Relaxed structures: Sn3Ge2Si

The amount of P in Sn3Ge2Si was varied, by putting it in place of one Ge atom (next to 4 Sn) in cells of 24 and 12 atoms. In each cell the atoms and the lattice relaxed.

P substituting for Ge (next to 4 Sn) in Sn3Ge2Si (P3m1), 12.5% P, relaxed in PBE (GPAW):
{"group": "P3m1", "cell": {"a": 8.721, "c": 10.657}, "sites": [["Ge", "1c", "2/3", "1/3", 0.4858], ["Ge", "3d", 0.0027, 0.5014, 0.8251], ["Ge", "3d", 0.167, 0.3341, 0.4929], ["P", "1a", 0, 0, 0.8264], ["Si", "1c", "2/3", "1/3", 0.2562], ["Si", "3d", 0.1661, 0.3322, 0.2641], ["Sn", "1a", 0, 0, 0.5783], ["Sn", "1b", "1/3", "2/3", 0.1862], ["Sn", "1b", "1/3", "2/3", 0.9154], ["Sn", "3d", 0.3303, 0.1651, 0.1827], ["Sn", "3d", 0.3322, 0.1661, 0.9117], ["Sn", "3d", 0.5009, 0.0017, 0.574]]}

P substituting for Ge (next to 4 Sn) in Sn3Ge2Si (P3m1), 25% P, relaxed in PBE (GPAW):
12
Lattice="2.1954 -3.8026 0 -4.3908 0 0 0 0 -20.9491" pbc="T T T"
Sn -2.195 -1.268 -20.042
Ge 0 -2.535 -19.162
Sn 0 -2.535 -16.474
Ge 0 0 -15.586
Si 0 0 -13.146
Sn -2.195 -1.268 -12.322
Sn -2.195 -1.268 -9.418
P 0 -2.535 -8.669
Sn 0 -2.535 -6.087
Ge 0 0 -5.246
Si 0 0 -2.807
Sn -2.195 -1.268 -1.974
